Relaxed structures: VCoNiSi3

In VCoNiSi3, one V atom in 4 was replaced by Ti, Mn or Ta. All runs used one cell of 24 atoms, in which the atoms and the lattice relaxed.

Ti substituting for V in VCoNiSi3 (R3m), 1 in 4, relaxed in PBEsol (VASP):
{"group": "R3m", "cell": {"a": 7.565, "c": 18.908}, "sites": [["Co", "3a", 0, 0, 0.9986], ["Co", "9b", 0.1668, 0.3335, 0.3341], ["Ni", "3a", 0, 0, 0.4995], ["Ni", "9b", 0.0042, 0.5021, 0.5002], ["Si", "3a", 0, 0, 0.3741], ["Si", "3a", 0, 0, 0.626], ["Si", "3a", 0, 0, 0.8763], ["Si", "9b", 0.0003, 0.5001, 0.6257], ["Si", "9b", 0.0007, 0.5004, 0.3738], ["Si", "9b", 0.1677, 0.3353, 0.21], ["Ti", "3a", 0, 0, 0.1234], ["V", "9b", 0.1668, 0.3337, 0.4568]]}

Mn substituting for V in VCoNiSi3 (R3m), 1 in 4, spin-polarized, relaxed in PBEsol (VASP):
{"group": "R3m", "cell": {"a": 7.547, "c": 18.821}, "sites": [["Co", "3a", 0, 0, 0.4974], ["Co", "9b", 0.0004, 0.5002, 0.5008], ["Mn", "3a", 0, 0, 0.6228], ["Ni", "3a", 0, 0, 0.9999], ["Ni", "9b", 0.0051, 0.5025, 0.0006], ["Si", "3a", 0, 0, 0.1258], ["Si", "3a", 0, 0, 0.3763], ["Si", "3a", 0, 0, 0.8745], ["Si", "9b", 0.0016, 0.5008, 0.3757], ["Si", "9b", 0.1672, 0.3344, 0.4589], ["Si", "9b", 0.1685, 0.3369, 0.2083], ["V", "9b", 0.0013, 0.5006, 0.6235]]}

Ta substituting for V in VCoNiSi3 (R3m), 1 in 4, relaxed in PBEsol (VASP):
{"group": "R3m", "cell": {"a": 7.599, "c": 18.888}, "sites": [["Co", "3a", 0, 0, 0.9985], ["Co", "9b", 0.1668, 0.3336, 0.3339], ["Ni", "3a", 0, 0, 0.499], ["Ni", "9b", 0.0063, 0.5032, 0.5003], ["Si", "3a", 0, 0, 0.3739], ["Si", "3a", 0, 0, 0.6264], ["Si", "3a", 0, 0, 0.8763], ["Si", "9b", 0.0001, 0.5001, 0.6265], ["Si", "9b", 0.0036, 0.5018, 0.373], ["Si", "9b", 0.1686, 0.3371, 0.2105], ["Ta", "3a", 0, 0, 0.1237], ["V", "9b", 0.1667, 0.3334, 0.4564]]}
